Relaxed structures: InGa2TeSe2

Hydrostatic pressure was applied to InGa2TeSe2. The atoms and the lattice relaxed at each pressure.

InGa2TeSe2 (P3m1), at 0.5 GPa, relaxed in HSE06+D3 (VASP):
{"group": "P3m1", "cell": {"a": 3.941, "c": 24.889}, "sites": [["Ga", "1a", 0, 0, 0.3816], ["Ga", "1b", "1/3", "2/3", 0.0548], ["Ga", "1b", "1/3", "2/3", 0.9567], ["Ga", "1c", "2/3", "1/3", 0.6131], ["In", "1a", 0, 0, 0.2767], ["In", "1c", "2/3", "1/3", 0.7183], ["Se", "1a", 0, 0, 0.0975], ["Se", "1b", "1/3", "2/3", 0.5699], ["Se", "1b", "1/3", "2/3", 0.7701], ["Se", "1c", "2/3", "1/3", 0.2249], ["Te", "1a", 0, 0, 0.9041], ["Te", "1c", "2/3", "1/3", 0.4343]]}

InGa2TeSe2 (P3m1), at 0.5 GPa, relaxed in rev-vdW-DF2 (VASP):
{"group": "P3m1", "cell": {"a": 3.976, "c": 24.443}, "sites": [["Ga", "1a", 0, 0, 0.3825], ["Ga", "1b", "1/3", "2/3", 0.056], ["Ga", "1b", "1/3", "2/3", 0.9559], ["Ga", "1c", "2/3", "1/3", 0.6119], ["In", "1a", 0, 0, 0.2753], ["In", "1c", "2/3", "1/3", 0.7195], ["Se", "1a", 0, 0, 0.1006], ["Se", "1b", "1/3", "2/3", 0.5668], ["Se", "1b", "1/3", "2/3", 0.7738], ["Se", "1c", "2/3", "1/3", 0.2211], ["Te", "1a", 0, 0, 0.9014], ["Te", "1c", "2/3", "1/3", 0.4371]]}

InGa2TeSe2 (P3m1), at 0.5 GPa, relaxed in r2SCAN+D3(BJ) (VASP):
{"group": "P3m1", "cell": {"a": 3.939, "c": 24.602}, "sites": [["Ga", "1a", 0, 0, 0.3818], ["Ga", "1b", "1/3", "2/3", 0.0552], ["Ga", "1b", "1/3", "2/3", 0.9567], ["Ga", "1c", "2/3", "1/3", 0.6126], ["In", "1a", 0, 0, 0.2762], ["In", "1c", "2/3", "1/3", 0.7186], ["Se", "1a", 0, 0, 0.0985], ["Se", "1b", "1/3", "2/3", 0.5688], ["Se", "1b", "1/3", "2/3", 0.7716], ["Se", "1c", "2/3", "1/3", 0.2232], ["Te", "1a", 0, 0, 0.9035], ["Te", "1c", "2/3", "1/3", 0.4352]]}

InGa2TeSe2 (P3m1), at 1 GPa, relaxed in HSE06+D3 (VASP):
{"group": "P3m1", "cell": {"a": 3.929, "c": 24.572}, "sites": [["Ga", "1a", 0, 0, 0.3824], ["Ga", "1b", "1/3", "2/3", 0.0552], ["Ga", "1b", "1/3", "2/3", 0.956], ["Ga", "1c", "2/3", "1/3", 0.6124], ["In", "1a", 0, 0, 0.2765], ["In", "1c", "2/3", "1/3", 0.7187], ["Se", "1a", 0, 0, 0.0985], ["Se", "1b", "1/3", "2/3", 0.5686], ["Se", "1b", "1/3", "2/3", 0.7713], ["Se", "1c", "2/3", "1/3", 0.2239], ["Te", "1a", 0, 0, 0.9026], ["Te", "1c", "2/3", "1/3", 0.4359]]}

InGa2TeSe2 (P3m1), at 1 GPa, relaxed in rev-vdW-DF2 (VASP):
{"group": "P3m1", "cell": {"a": 3.962, "c": 24.226}, "sites": [["Ga", "1a", 0, 0, 0.3828], ["Ga", "1b", "1/3", "2/3", 0.0563], ["Ga", "1b", "1/3", "2/3", 0.9556], ["Ga", "1c", "2/3", "1/3", 0.6117], ["In", "1a", 0, 0, 0.275], ["In", "1c", "2/3", "1/3", 0.7199], ["Se", "1a", 0, 0, 0.1013], ["Se", "1b", "1/3", "2/3", 0.566], ["Se", "1b", "1/3", "2/3", 0.7747], ["Se", "1c", "2/3", "1/3", 0.2202], ["Te", "1a", 0, 0, 0.9005], ["Te", "1c", "2/3", "1/3", 0.438]]}

InGa2TeSe2 (P3m1), at 1 GPa, relaxed in r2SCAN+D3(BJ) (VASP):
{"group": "P3m1", "cell": {"a": 3.927, "c": 24.371}, "sites": [["Ga", "1a", 0, 0, 0.3825], ["Ga", "1b", "1/3", "2/3", 0.0553], ["Ga", "1b", "1/3", "2/3", 0.9561], ["Ga", "1c", "2/3", "1/3", 0.6123], ["In", "1a", 0, 0, 0.2761], ["In", "1c", "2/3", "1/3", 0.719], ["Se", "1a", 0, 0, 0.0991], ["Se", "1b", "1/3", "2/3", 0.568], ["Se", "1b", "1/3", "2/3", 0.7725], ["Se", "1c", "2/3", "1/3", 0.2225], ["Te", "1a", 0, 0, 0.9023], ["Te", "1c", "2/3", "1/3", 0.4364]]}

InGa2TeSe2 (P3m1), at 1.5 GPa, relaxed in HSE06+D3 (VASP):
{"group": "P3m1", "cell": {"a": 3.916, "c": 24.334}, "sites": [["Ga", "1a", 0, 0, 0.3828], ["Ga", "1b", "1/3", "2/3", 0.0556], ["Ga", "1b", "1/3", "2/3", 0.9557], ["Ga", "1c", "2/3", "1/3", 0.612], ["In", "1a", 0, 0, 0.276], ["In", "1c", "2/3", "1/3", 0.719], ["Se", "1a", 0, 0, 0.0994], ["Se", "1b", "1/3", "2/3", 0.5676], ["Se", "1b", "1/3", "2/3", 0.7723], ["Se", "1c", "2/3", "1/3", 0.2228], ["Te", "1a", 0, 0, 0.9018], ["Te", "1c", "2/3", "1/3", 0.4369]]}

InGa2TeSe2 (P3m1), at 1.5 GPa, relaxed in rev-vdW-DF2 (VASP):
{"group": "P3m1", "cell": {"a": 3.948, "c": 24.048}, "sites": [["Ga", "1a", 0, 0, 0.3831], ["Ga", "1b", "1/3", "2/3", 0.0566], ["Ga", "1b", "1/3", "2/3", 0.9554], ["Ga", "1c", "2/3", "1/3", 0.6114], ["In", "1a", 0, 0, 0.2748], ["In", "1c", "2/3", "1/3", 0.7201], ["Se", "1a", 0, 0, 0.102], ["Se", "1b", "1/3", "2/3", 0.5653], ["Se", "1b", "1/3", "2/3", 0.7755], ["Se", "1c", "2/3", "1/3", 0.2194], ["Te", "1a", 0, 0, 0.8998], ["Te", "1c", "2/3", "1/3", 0.4387]]}

InGa2TeSe2 (P3m1), at 1.5 GPa, relaxed in r2SCAN+D3(BJ) (VASP):
{"group": "P3m1", "cell": {"a": 3.915, "c": 24.179}, "sites": [["Ga", "1a", 0, 0, 0.3824], ["Ga", "1b", "1/3", "2/3", 0.0559], ["Ga", "1b", "1/3", "2/3", 0.9561], ["Ga", "1c", "2/3", "1/3", 0.612], ["In", "1a", 0, 0, 0.2755], ["In", "1c", "2/3", "1/3", 0.7193], ["Se", "1a", 0, 0, 0.1], ["Se", "1b", "1/3", "2/3", 0.5673], ["Se", "1b", "1/3", "2/3", 0.7734], ["Se", "1c", "2/3", "1/3", 0.2214], ["Te", "1a", 0, 0, 0.9019], ["Te", "1c", "2/3", "1/3", 0.4368]]}

InGa2TeSe2 (P3m1), at 2 GPa, relaxed in HSE06+D3 (VASP):
{"group": "P3m1", "cell": {"a": 3.903, "c": 24.122}, "sites": [["Ga", "1a", 0, 0, 0.383], ["Ga", "1b", "1/3", "2/3", 0.0561], ["Ga", "1b", "1/3", "2/3", 0.9556], ["Ga", "1c", "2/3", "1/3", 0.6116], ["In", "1a", 0, 0, 0.2757], ["In", "1c", "2/3", "1/3", 0.7193], ["Se", "1a", 0, 0, 0.1003], ["Se", "1b", "1/3", "2/3", 0.5668], ["Se", "1b", "1/3", "2/3", 0.7732], ["Se", "1c", "2/3", "1/3", 0.2218], ["Te", "1a", 0, 0, 0.901], ["Te", "1c", "2/3", "1/3", 0.4377]]}

InGa2TeSe2 (P3m1), at 2 GPa, relaxed in rev-vdW-DF2 (VASP):
{"group": "P3m1", "cell": {"a": 3.935, "c": 23.897}, "sites": [["Ga", "1a", 0, 0, 0.3833], ["Ga", "1b", "1/3", "2/3", 0.0568], ["Ga", "1b", "1/3", "2/3", 0.9553], ["Ga", "1c", "2/3", "1/3", 0.6111], ["In", "1a", 0, 0, 0.2746], ["In", "1c", "2/3", "1/3", 0.7203], ["Se", "1a", 0, 0, 0.1025], ["Se", "1b", "1/3", "2/3", 0.5647], ["Se", "1b", "1/3", "2/3", 0.7762], ["Se", "1c", "2/3", "1/3", 0.2187], ["Te", "1a", 0, 0, 0.8993], ["Te", "1c", "2/3", "1/3", 0.4392]]}

InGa2TeSe2 (P3m1), at 2 GPa, relaxed in r2SCAN+D3(BJ) (VASP):
{"group": "P3m1", "cell": {"a": 3.904, "c": 24.019}, "sites": [["Ga", "1a", 0, 0, 0.3826], ["Ga", "1b", "1/3", "2/3", 0.0563], ["Ga", "1b", "1/3", "2/3", 0.9561], ["Ga", "1c", "2/3", "1/3", 0.6116], ["In", "1a", 0, 0, 0.2753], ["In", "1c", "2/3", "1/3", 0.7194], ["Se", "1a", 0, 0, 0.1007], ["Se", "1b", "1/3", "2/3", 0.5665], ["Se", "1b", "1/3", "2/3", 0.774], ["Se", "1c", "2/3", "1/3", 0.2207], ["Te", "1a", 0, 0, 0.9014], ["Te", "1c", "2/3", "1/3", 0.4374]]}
